Relaxed structures: InGaZnO4

In InGaZnO4, one In atom in 4 was replaced by Al, Si or Ge. All runs used one cell of 28 atoms, in which the atoms and the lattice relaxed.

Al substituting for In in InGaZnO4 (R3m), 1 in 4, relaxed in PBEsol (VASP):
{"group": "R3m", "cell": {"a": 6.539, "c": 25.678}, "sites": [["Al", "3a", 0, 0, 0.0032], ["Ga", "3a", 0, 0, 0.786], ["Ga", "9b", 0.0021, 0.501, 0.7862], ["In", "9b", 0.0013, 0.5006, 0.0036], ["O", "3a", 0, 0, 0.1263], ["O", "3a", 0, 0, 0.2957], ["O", "3a", 0, 0, 0.7094], ["O", "3a", 0, 0, 0.8614], ["O", "9b", 0.0024, 0.5012, 0.1172], ["O", "9b", 0.0321, 0.5161, 0.7097], ["O", "9b", 0.1699, 0.3398, 0.1975], ["O", "9b", 0.182, 0.3641, 0.6309], ["Zn", "3a", 0, 0, 0.218], ["Zn", "9b", 0.1686, 0.3372, 0.555]]}

Si substituting for In in InGaZnO4 (R3m), 1 in 4, relaxed in PBEsol (VASP):
{"group": "R3m", "cell": {"a": 6.547, "c": 25.655}, "sites": [["Ga", "3a", 0, 0, 0.7847], ["Ga", "9b", 0.0034, 0.5017, 0.7873], ["In", "9b", 0.0029, 0.5014, 0.0042], ["O", "3a", 0, 0, 0.1295], ["O", "3a", 0, 0, 0.297], ["O", "3a", 0, 0, 0.7071], ["O", "3a", 0, 0, 0.8595], ["O", "9b", 0.0057, 0.5028, 0.1133], ["O", "9b", 0.0556, 0.5278, 0.7091], ["O", "9b", 0.1719, 0.3439, 0.1986], ["O", "9b", 0.1939, 0.3878, 0.632], ["Si", "3a", 0, 0, 0.0035], ["Zn", "3a", 0, 0, 0.2181], ["Zn", "9b", 0.1706, 0.3412, 0.5558]]}

Ge substituting for In in InGaZnO4 (R3m), 1 in 4, relaxed in PBEsol (VASP):
{"group": "R3m", "cell": {"a": 6.582, "c": 25.845}, "sites": [["Ga", "3a", 0, 0, 0.2145], ["Ga", "9b", 0.1678, 0.3355, 0.5456], ["Ge", "3a", 0, 0, 0.997], ["In", "9b", 0.1674, 0.3348, 0.3297], ["O", "3a", 0, 0, 0.1393], ["O", "3a", 0, 0, 0.2914], ["O", "3a", 0, 0, 0.7035], ["O", "3a", 0, 0, 0.8733], ["O", "9b", 0.0064, 0.5032, 0.1352], ["O", "9b", 0.0347, 0.5173, 0.7027], ["O", "9b", 0.1686, 0.3371, 0.2171], ["O", "9b", 0.1848, 0.3696, 0.6236], ["Zn", "3a", 0, 0, 0.7813], ["Zn", "9b", 0.0051, 0.5026, 0.7793]]}
